Relaxed structures: KNO2

In KNO2, every K atom was replaced by Li, Na or Cs. Each began in the structure of KNO2, and the atoms and the lattice relaxed within its symmetry.

KNO2 (Cm), relaxed in PBEsol (Quantum ESPRESSO):
{"group": "Cm", "cell": {"a": 7.43, "b": 5.768, "c": 4.069, "beta": 122.94}, "sites": [["K", "2a", 0.4943, 0.5, 0.0162], ["N", "2a", 0.0293, 0.5, 0.5529], ["O", "4b", 0.4209, 0.1849, 0.443]]}

KNO2 (Cm), relaxed in PBEsol+D3(BJ) (SIESTA):
{"group": "Cm", "cell": {"a": 7.301, "b": 5.745, "c": 3.981, "beta": 122.48}, "sites": [["K", "2a", 0.4975, 0.5, 0.0188], ["N", "2a", 0.0313, 0.5, 0.556], ["O", "4b", 0.4183, 0.1878, 0.4402]]}

LiNO2 (Imm2), relaxed in PBEsol+D3(BJ) (SIESTA):
{"group": "Imm2", "cell": {"a": 3.119, "b": 5.068, "c": 4.974}, "sites": [["Li", "2a", 0, 0, 0.0174], ["N", "2a", 0, 0, 0.4737], ["O", "4d", 0, 0.2102, 0.6166]]}

NaNO2 (Imm2), relaxed in PBEsol+D3(BJ) (SIESTA):
{"group": "Imm2", "cell": {"a": 3.458, "b": 5.408, "c": 5.455}, "sites": [["N", "2a", 0, 0, 0.4823], ["Na", "2a", 0, 0, 0.02], ["O", "4d", 0, 0.1983, 0.611]]}

CsNO2 (Cm), relaxed in PBEsol (Quantum ESPRESSO) (doubtful: two programs disagree under PBEsol):
{"group": "Cm", "cell": {"a": 7.652, "b": 5.861, "c": 4.806, "beta": 118.14}, "sites": [["Cs", "2a", 0.0031, 0, 0.0515], ["N", "2a", 0.4968, 0, 0.4566], ["O", "4b", 0.0674, 0.3176, 0.6081]]}

CsNO2 (Cm), relaxed in PBEsol+D3(BJ) (SIESTA):
{"group": "Cm", "cell": {"a": 7.272, "b": 5.666, "c": 4.84, "beta": 117.5}, "sites": [["Cs", "2a", 0.5, 0.5, 0.0576], ["N", "2a", 0.0037, 0.5, 0.4492], ["O", "4b", 0.0655, 0.309, 0.6088]]}
